Computed properties of WMo2VSe8 (Pmm2)

This crystal was modelled from WMo2VS8 (Pmm2; itself made from MoS2 by substitution) by replacing S by Se.

The geometry is from rev-vdW-DF2 (VASP, 520 eV cutoff) under symmetry constraints.

Computing times, on virtual CPUs of a shared server
Method | k-points | One run
rev-vdW-DF2 (VASP) | 11×3×6 | 2.7 min on 12 CPUs
One run is the wall time to compute the 12-atom cell from scratch, at fixed geometry with those k-points, plus any analysis of its bands, orbitals and charges, which differs between methods.

The density of states is a broadened average over interpolated bands, and can be 20% or more from the value at the Fermi level itself. The orbitals' densities at the program's own Fermi level add up to more than the rev-vdW-DF2 density of states. Two such values in three are over 10% too low, and some by half.

data_WMo2VSe8
_symmetry_space_group_name_H-M 'Pmm2'
_symmetry_Int_Tables_number 25
_cell_length_a 3.306
_cell_length_b 12.865
_cell_length_c 5.737
_cell_angle_alpha 90
_cell_angle_beta 90
_cell_angle_gamma 90
loop_
_atom_site_label
_atom_site_fract_x
_atom_site_fract_y
_atom_site_fract_z
Se1 0 0.1302 0.667
Se2 0.5 0.3725 0.8388
Se3 0.5 0.13 0.1673
Se4 0 0.3736 0.3264
V1 0.5 0.5 0.1699
Mo1 0.5 0 0.8339
Mo2 0 0 0.334
W1 0 0.5 0.6632

Method | Formation energy (eV/atom) | Volume per atom (Å³) | Density of states within 0.4 eV of E_F (states/eV per atom)
rev-vdW-DF2 | −0.649 | 20.34 | 0.29

It has no band gap in rev-vdW-DF2, and the states at the Fermi level are mainly V d and W d. The tight-binding model GFN1-xTB disagrees on the density of states within 0.4 eV of E_F, giving 0.46 states/eV per atom.